Rh5Sn3 (Cmmm)

The starting structure is a calculated one from the Open Quantum Materials Database.

VASP relaxed the cell in r2SCAN, with PBE PAW potentials (Rh_pv, Sn_d), a 450 eV cutoff, Gaussian smearing of 0.1 eV. A copy was also relaxed with PBEsol (VASP) and the machine-learned potential PET-MAD-S 1.6.

Computing times, on virtual CPUs of a shared Intel Xeon server
Method | k-points | One run
r2SCAN (VASP) | 7×7×9 | not given
r2SCAN (GPAW) | 7×7×9 | 3 min on 8 CPUs
PBEsol (VASP) | 7×7×9 | not given
SCAN (VASP) | 7×7×9 | not given
HLE17 (VASP) | 7×7×9 | not given
PET-MAD-S 1.6 | n/a | under 1 s on 1 CPU
One run is the wall time to compute the 8-atom cell from scratch, at fixed geometry with those k-points, plus any analysis of its bands, orbitals and charges, which differs between methods.

The density of states is a broadened average over interpolated bands, and can be 20% or more from the value at the Fermi level itself.

Property | Method and value
Formation energy (eV/atom) | r2SCAN gives −0.395, PBEsol gives −0.417, PET-MAD-S 1.6 gives −0.401
Volume per atom (Å³) | r2SCAN gives 16.03, PBEsol gives 15.75, PET-MAD-S 1.6 gives 15.97
Bulk modulus (GPa) | PBEsol gives 199, PET-MAD-S 1.6 gives 162
Density of states at E_F (states/eV per atom) | r2SCAN gives 0.53, PBEsol gives 0.55
Shear modulus (GPa) | PBEsol gives 84, PET-MAD-S 1.6 gives 63

It has no band gap in r2SCAN, and the states at the Fermi level are mainly Rh d.

At 0 K, PET-MAD-S 1.6 finds no imaginary vibration in a supercell of 64 atoms.

The crystal is orthorhombic (Cmmm). Its primitive cell in JSON:
{"lattice_angstrom": [[-5.5874, 0.0013, 0.0], [0.7562, -5.536, 0.0], [0.0, 0.0, 4.1463]], "species": ["Rh", "Rh", "Rh", "Rh", "Rh", "Sn", "Sn", "Sn"], "fractional": [[0.0, 0.0, 0.0], [0.0, 0.5, 0.0], [0.5, 0.0, 0.0], [0.2839, 0.2839, 0.5], [0.7161, 0.7161, 0.5], [0.5, 0.5, 0.0], [0.7908, 0.2092, 0.5], [0.2092, 0.7908, 0.5]]}